Relaxed structures: Ga4Te3Se

In Ga4Te3Se, one Te atom in 12 (site 2 of 3) was replaced by P, Br or Sb. All runs used one cell of 32 atoms, in which the atoms and the lattice relaxed.

Ga4Te3Se (P3m1), relaxed in PBE+D3(BJ) (VASP):
{"group": "P3m1", "cell": {"a": 4.011, "c": 16.563}, "sites": [["Ga", "1a", 0, 0, 0.6738], ["Ga", "1a", 0, 0, 0.8208], ["Ga", "1c", "2/3", "1/3", 0.1824], ["Ga", "1c", "2/3", "1/3", 0.3301], ["Se", "1a", 0, 0, 0.3943], ["Te", "1a", 0, 0, 0.1036], ["Te", "1c", "2/3", "1/3", 0.5949], ["Te", "1c", "2/3", "1/3", 0.9001]]}

P substituting for Te (site 2 of 3) in Ga4Te3Se (P3m1), 1 in 12, spin-polarized, relaxed in r2SCAN+D3(BJ) (VASP):
{"group": "P3m1", "cell": {"a": 7.966, "c": 16.4}, "sites": [["Ga", "1a", 0, 0, 0.6741], ["Ga", "1a", 0, 0, 0.8219], ["Ga", "1b", "1/3", "2/3", 0.1806], ["Ga", "1b", "1/3", "2/3", 0.3289], ["Ga", "3d", 0.3038, 0.1519, 0.1773], ["Ga", "3d", 0.3309, 0.1655, 0.3265], ["Ga", "3d", 0.5003, 0.0005, 0.6744], ["Ga", "3d", 0.5005, 0.0009, 0.8223], ["P", "1a", 0, 0, 0.1149], ["Se", "1a", 0, 0, 0.3944], ["Se", "3d", 0.5006, 0.0011, 0.3915], ["Te", "1b", "1/3", "2/3", 0.5962], ["Te", "1b", "1/3", "2/3", 0.9], ["Te", "3d", 0.3323, 0.1661, 0.901], ["Te", "3d", 0.3334, 0.1667, 0.5957], ["Te", "3d", 0.5012, 0.0024, 0.1074]]}

P substituting for Te (site 2 of 3) in Ga4Te3Se (P3m1), 1 in 12, spin-polarized, relaxed in PBE+D3(BJ) (VASP):
{"group": "P3m1", "cell": {"a": 7.987, "c": 16.193}, "sites": [["Ga", "1a", 0, 0, 0.6734], ["Ga", "1a", 0, 0, 0.8239], ["Ga", "1b", "1/3", "2/3", 0.1789], ["Ga", "1b", "1/3", "2/3", 0.3301], ["Ga", "3d", 0.3016, 0.1508, 0.175], ["Ga", "3d", 0.3305, 0.1653, 0.3269], ["Ga", "3d", 0.5004, 0.0007, 0.6739], ["Ga", "3d", 0.5007, 0.0013, 0.8245], ["P", "1a", 0, 0, 0.1083], ["Se", "1a", 0, 0, 0.3975], ["Se", "3d", 0.5007, 0.0015, 0.3944], ["Te", "1b", "1/3", "2/3", 0.5934], ["Te", "1b", "1/3", "2/3", 0.9044], ["Te", "3d", 0.3319, 0.1659, 0.9057], ["Te", "3d", 0.3334, 0.1667, 0.5927], ["Te", "3d", 0.5014, 0.0028, 0.1035]]}

Br substituting for Te (site 2 of 3) in Ga4Te3Se (P3m1), 1 in 12, relaxed in r2SCAN+D3(BJ) (VASP):
{"group": "P3m1", "cell": {"a": 7.996, "c": 16.704}, "sites": [["Br", "1a", 0, 0, 0.1265], ["Ga", "1a", 0, 0, 0.6723], ["Ga", "1a", 0, 0, 0.8173], ["Ga", "1b", "1/3", "2/3", 0.1841], ["Ga", "1b", "1/3", "2/3", 0.3306], ["Ga", "3d", 0.3364, 0.1682, 0.3328], ["Ga", "3d", 0.3604, 0.1802, 0.1864], ["Ga", "3d", 0.5005, 0.0009, 0.6729], ["Ga", "3d", 0.5007, 0.0015, 0.8182], ["Se", "1a", 0, 0, 0.3896], ["Se", "3d", 0.0005, 0.5003, 0.3933], ["Te", "1b", "1/3", "2/3", 0.5964], ["Te", "1b", "1/3", "2/3", 0.8947], ["Te", "3d", 0.0038, 0.5019, 0.1014], ["Te", "3d", 0.3321, 0.166, 0.8959], ["Te", "3d", 0.3335, 0.1668, 0.5953]]}

Br substituting for Te (site 2 of 3) in Ga4Te3Se (P3m1), 1 in 12, relaxed in PBE+D3(BJ) (VASP):
{"group": "P3m1", "cell": {"a": 8.018, "c": 16.479}, "sites": [["Br", "1a", 0, 0, 0.1236], ["Ga", "1a", 0, 0, 0.6711], ["Ga", "1a", 0, 0, 0.819], ["Ga", "1b", "1/3", "2/3", 0.1821], ["Ga", "1b", "1/3", "2/3", 0.3316], ["Ga", "3d", 0.3365, 0.1683, 0.3339], ["Ga", "3d", 0.3617, 0.1809, 0.1845], ["Ga", "3d", 0.5006, 0.0011, 0.6719], ["Ga", "3d", 0.5009, 0.0019, 0.82], ["Se", "1a", 0, 0, 0.3932], ["Se", "3d", 0.0009, 0.5005, 0.397], ["Te", "1b", "1/3", "2/3", 0.5929], ["Te", "1b", "1/3", "2/3", 0.8988], ["Te", "3d", 0.0044, 0.5022, 0.0966], ["Te", "3d", 0.3318, 0.1659, 0.9003], ["Te", "3d", 0.3335, 0.1668, 0.5917]]}

Sb substituting for Te (site 2 of 3) in Ga4Te3Se (P3m1), 1 in 12, spin-polarized, relaxed in r2SCAN+D3(BJ) (VASP):
{"group": "P3m1", "cell": {"a": 8.031, "c": 16.432}, "sites": [["Ga", "1a", 0, 0, 0.6732], ["Ga", "1a", 0, 0, 0.8208], ["Ga", "1b", "1/3", "2/3", 0.1817], ["Ga", "1b", "1/3", "2/3", 0.3301], ["Ga", "3d", 0.3183, 0.1592, 0.1803], ["Ga", "3d", 0.3321, 0.166, 0.3291], ["Ga", "3d", 0.5002, 0.0004, 0.8213], ["Ga", "3d", 0.5003, 0.0005, 0.6735], ["Sb", "1a", 0, 0, 0.0997], ["Se", "1a", 0, 0, 0.3947], ["Se", "3d", 0.0001, 0.5, 0.3931], ["Te", "1b", "1/3", "2/3", 0.5965], ["Te", "1b", "1/3", "2/3", 0.8985], ["Te", "3d", 0.3326, 0.1663, 0.8988], ["Te", "3d", 0.3335, 0.1667, 0.596], ["Te", "3d", 0.5016, 0.0031, 0.1095]]}

Sb substituting for Te (site 2 of 3) in Ga4Te3Se (P3m1), 1 in 12, spin-polarized, relaxed in PBE+D3(BJ) (VASP):
{"group": "P3m1", "cell": {"a": 8.053, "c": 16.239}, "sites": [["Ga", "1a", 0, 0, 0.6726], ["Ga", "1a", 0, 0, 0.8228], ["Ga", "1b", "1/3", "2/3", 0.1798], ["Ga", "1b", "1/3", "2/3", 0.3309], ["Ga", "3d", 0.3165, 0.1583, 0.1781], ["Ga", "3d", 0.3321, 0.1661, 0.3295], ["Ga", "3d", 0.5001, 0.0002, 0.8235], ["Ga", "3d", 0.5003, 0.0006, 0.6731], ["Sb", "1a", 0, 0, 0.0937], ["Se", "1a", 0, 0, 0.3974], ["Se", "3d", 0.5, 0, 0.3959], ["Te", "1b", "1/3", "2/3", 0.5938], ["Te", "1b", "1/3", "2/3", 0.9032], ["Te", "3d", 0.3324, 0.1662, 0.9034], ["Te", "3d", 0.3336, 0.1668, 0.5932], ["Te", "3d", 0.5017, 0.0034, 0.1053]]}
